Relaxed structures: La4SbSe3

In La4SbSe3, a fraction x of the Se atoms was replaced by S. Every composition used one cell of 16 atoms with 6 of these sites, and the atoms and the lattice relaxed.

La4SbSe3 (Pmmm), relaxed in r2SCAN (VASP):
{"group": "Pmmm", "cell": {"a": 4.407, "b": 6.235, "c": 8.783}, "sites": [["La", "1a", 0, 0, 0], ["La", "1c", 0, 0, 0.5], ["La", "2t", 0.5, 0.5, 0.2596], ["Sb", "1e", 0, 0.5, 0], ["Se", "1g", 0, 0.5, 0.5], ["Se", "2s", 0.5, 0, 0.2525]]}

La4SbSe3 (Pmmm), relaxed in PBEsol (VASP):
{"group": "Pmmm", "cell": {"a": 4.344, "b": 6.145, "c": 8.658}, "sites": [["La", "1a", 0, 0, 0], ["La", "1c", 0, 0, 0.5], ["La", "2t", 0.5, 0.5, 0.2607], ["Sb", "1e", 0, 0.5, 0], ["Se", "1g", 0, 0.5, 0.5], ["Se", "2s", 0.5, 0, 0.2517]]}

La4SbSe2S (Fmmm), relaxed in PBEsol (VASP):
{"group": "Fmmm", "cell": {"a": 8.624, "b": 12.197, "c": 17.175}, "sites": [["La", "8d", 0.25, 0, 0.25], ["La", "8g", 0.24, 0, 0.5], ["La", "16m", 0, 0.2444, 0.3696], ["S", "8i", 0, 0, 0.3725], ["Sb", "8e", 0.25, 0.25, 0], ["Se", "8f", 0.25, 0.25, 0.25], ["Se", "8i", 0, 0, 0.1244]]}

La4SbSeS2 (Pmmm), relaxed in r2SCAN (VASP):
{"group": "Pmmm", "cell": {"a": 4.339, "b": 6.14, "c": 8.653}, "sites": [["La", "1a", 0, 0, 0], ["La", "1c", 0, 0, 0.5], ["La", "2t", 0.5, 0.5, 0.2599], ["S", "2s", 0.5, 0, 0.2538], ["Sb", "1e", 0, 0.5, 0], ["Se", "1g", 0, 0.5, 0.5]]}

La4SbSeS2 (Pmmm), relaxed in PBEsol (VASP):
{"group": "Pmmm", "cell": {"a": 4.277, "b": 6.054, "c": 8.531}, "sites": [["La", "1a", 0, 0, 0], ["La", "1c", 0, 0, 0.5], ["La", "2t", 0.5, 0.5, 0.2609], ["S", "2s", 0.5, 0, 0.2529], ["Sb", "1e", 0, 0.5, 0], ["Se", "1g", 0, 0.5, 0.5]]}

La8Sb2SeS5 (Fmmm), relaxed in PBEsol (VASP):
{"group": "Fmmm", "cell": {"a": 8.5, "b": 12.059, "c": 16.984}, "sites": [["La", "8c", 0, 0.25, 0.25], ["La", "8h", 0, 0.2449, 0.5], ["La", "16n", 0.2435, 0, 0.3826], ["S", "4b", 0, 0, 0.5], ["S", "16j", 0.25, 0.25, 0.1235], ["Sb", "8i", 0, 0, 0.2474], ["Se", "4a", 0, 0, 0]]}

La4SbS3 (Pmmm), relaxed in r2SCAN (VASP):
{"group": "Pmmm", "cell": {"a": 4.283, "b": 6.096, "c": 8.577}, "sites": [["La", "1a", 0, 0, 0], ["La", "1c", 0, 0, 0.5], ["La", "2t", 0.5, 0.5, 0.2685], ["S", "1g", 0, 0.5, 0.5], ["S", "2s", 0.5, 0, 0.2541], ["Sb", "1e", 0, 0.5, 0]]}

La4SbS3 (Pmmm), relaxed in PBEsol (VASP):
{"group": "Pmmm", "cell": {"a": 4.219, "b": 6.009, "c": 8.461}, "sites": [["La", "1a", 0, 0, 0], ["La", "1c", 0, 0, 0.5], ["La", "2t", 0.5, 0.5, 0.2694], ["S", "1g", 0, 0.5, 0.5], ["S", "2s", 0.5, 0, 0.2533], ["Sb", "1e", 0, 0.5, 0]]}
